Relaxed structures: MgCdZn4Te6

In MgCdZn4Te6, every Te atom was replaced by O or Se. Each began in the structure of MgCdZn4Te6, and the atoms and the lattice relaxed within its symmetry.

MgCdZn4Te6 (P3m1), relaxed in HSE06 (VASP):
{"group": "P3m1", "cell": {"a": 4.424, "c": 21.805}, "sites": [["Cd", "1c", "2/3", "1/3", 0.079], ["Mg", "1b", "1/3", "2/3", 0.4193], ["Te", "1a", 0, 0, 0.13], ["Te", "1a", 0, 0, 0.6272], ["Te", "1b", "1/3", "2/3", 0.291], ["Te", "1b", "1/3", "2/3", 0.7882], ["Te", "1c", "2/3", "1/3", 0.4662], ["Te", "1c", "2/3", "1/3", 0.9493], ["Zn", "1a", 0, 0, 0.2518], ["Zn", "1a", 0, 0, 0.7493], ["Zn", "1b", "1/3", "2/3", 0.9103], ["Zn", "1c", "2/3", "1/3", 0.5884]]}

MgCdZn4O6 (P3m1), relaxed in HSE06 (VASP):
{"group": "P3m1", "cell": {"a": 3.283, "c": 16.284}, "sites": [["Cd", "1c", "2/3", "1/3", 0.0801], ["Mg", "1b", "1/3", "2/3", 0.4231], ["O", "1a", 0, 0, 0.1414], ["O", "1a", 0, 0, 0.6222], ["O", "1b", "1/3", "2/3", 0.3024], ["O", "1b", "1/3", "2/3", 0.7833], ["O", "1c", "2/3", "1/3", 0.4607], ["O", "1c", "2/3", "1/3", 0.9445], ["Zn", "1a", 0, 0, 0.2617], ["Zn", "1a", 0, 0, 0.7436], ["Zn", "1b", "1/3", "2/3", 0.9048], ["Zn", "1c", "2/3", "1/3", 0.582]]}

MgCdZn4O6 (P3m1), relaxed in PBEsol (VASP):
{"group": "P3m1", "cell": {"a": 3.267, "c": 16.235}, "sites": [["Cd", "1c", "2/3", "1/3", 0.079], ["Mg", "1b", "1/3", "2/3", 0.4237], ["O", "1a", 0, 0, 0.1423], ["O", "1a", 0, 0, 0.6225], ["O", "1b", "1/3", "2/3", 0.3024], ["O", "1b", "1/3", "2/3", 0.783], ["O", "1c", "2/3", "1/3", 0.4615], ["O", "1c", "2/3", "1/3", 0.9434], ["Zn", "1a", 0, 0, 0.2618], ["Zn", "1a", 0, 0, 0.7437], ["Zn", "1b", "1/3", "2/3", 0.9043], ["Zn", "1c", "2/3", "1/3", 0.5825]]}

MgCdZn4O6 (P3m1), relaxed in r2SCAN (VASP):
{"group": "P3m1", "cell": {"a": 3.268, "c": 16.266}, "sites": [["Cd", "1c", "2/3", "1/3", 0.0792], ["Mg", "1b", "1/3", "2/3", 0.4236], ["O", "1a", 0, 0, 0.1428], ["O", "1a", 0, 0, 0.6222], ["O", "1b", "1/3", "2/3", 0.303], ["O", "1b", "1/3", "2/3", 0.7828], ["O", "1c", "2/3", "1/3", 0.4612], ["O", "1c", "2/3", "1/3", 0.9434], ["Zn", "1a", 0, 0, 0.2622], ["Zn", "1a", 0, 0, 0.7432], ["Zn", "1b", "1/3", "2/3", 0.904], ["Zn", "1c", "2/3", "1/3", 0.5823]]}

MgCdZn4Se6 (P3m1), relaxed in HSE06 (VASP):
{"group": "P3m1", "cell": {"a": 4.105, "c": 20.229}, "sites": [["Cd", "1c", "2/3", "1/3", 0.0791], ["Mg", "1b", "1/3", "2/3", 0.4205], ["Se", "1a", 0, 0, 0.1322], ["Se", "1a", 0, 0, 0.6262], ["Se", "1b", "1/3", "2/3", 0.2931], ["Se", "1b", "1/3", "2/3", 0.787], ["Se", "1c", "2/3", "1/3", 0.4653], ["Se", "1c", "2/3", "1/3", 0.9481], ["Zn", "1a", 0, 0, 0.2538], ["Zn", "1a", 0, 0, 0.7482], ["Zn", "1b", "1/3", "2/3", 0.909], ["Zn", "1c", "2/3", "1/3", 0.5873]]}

MgCdZn4Se6 (P3m1), relaxed in r2SCAN (VASP):
{"group": "P3m1", "cell": {"a": 4.087, "c": 20.167}, "sites": [["Cd", "1c", "2/3", "1/3", 0.0785], ["Mg", "1b", "1/3", "2/3", 0.4207], ["Se", "1a", 0, 0, 0.1328], ["Se", "1a", 0, 0, 0.6265], ["Se", "1b", "1/3", "2/3", 0.2931], ["Se", "1b", "1/3", "2/3", 0.7869], ["Se", "1c", "2/3", "1/3", 0.4659], ["Se", "1c", "2/3", "1/3", 0.9474], ["Zn", "1a", 0, 0, 0.2539], ["Zn", "1a", 0, 0, 0.7483], ["Zn", "1b", "1/3", "2/3", 0.9086], ["Zn", "1c", "2/3", "1/3", 0.5875]]}
